TiMo3N2 (Imm2)

The starting structure is that of Mo2N (I4_1/amd), with 1/4 of the Mo replaced by Ti in one ordered arrangement.

PBEsol: plane-wave DFT, gave the structure
PET-MAD-S 1.6: machine-learned potential, relaxed for itself

Computing times, on virtual CPUs of a shared Intel Xeon (Granite Rapids) server
Method | k-points | One run
PBEsol | 12×12×12 | 3.5 min on 1 CPU
r2SCAN | 12×12×12 | 2.9 min on 1 CPU
PET-MAD-S 1.6 | n/a | under 1 s on 1 CPU
One run is the wall time to compute the 6-atom cell from scratch, at fixed geometry with those k-points, plus any analysis of its bands, orbitals and charges, which differs between methods.

The density of states is a broadened average over interpolated bands, and can be 20% or more from the value at the Fermi level itself.

Property | PBEsol | PET-MAD-S 1.6
Formation energy (eV/atom) | −0.730 | −0.664
Volume per atom (Å³) | 11.66 | 11.89
Bulk modulus (GPa) | 287 | 254
Density of states at E_F (states/eV per atom) | 0.38 | n/a
Shear modulus (GPa) | 156 | 110
Highest phonon at Γ (cm⁻¹) | 647 | 598

It has no band gap in PBEsol, and the states at the Fermi level are mainly Mo d.

At 0 K, PBEsol finds no imaginary vibration at the zone centre.

The crystal is orthorhombic (Imm2). Its primitive cell in POSCAR format:
TiMo3N2
1.0
-2.1016 2.1099 3.946
2.1016 -2.1099 3.946
2.1016 2.1099 -3.946
N Ti Mo
2 1 3
Direct
0.7521 0.2521 0.5
0.4976 0.4976 0
0.494 0.994 0.5
0.2311 0.2311 0
0.0154 0.5154 0.5
0.7598 0.7598 0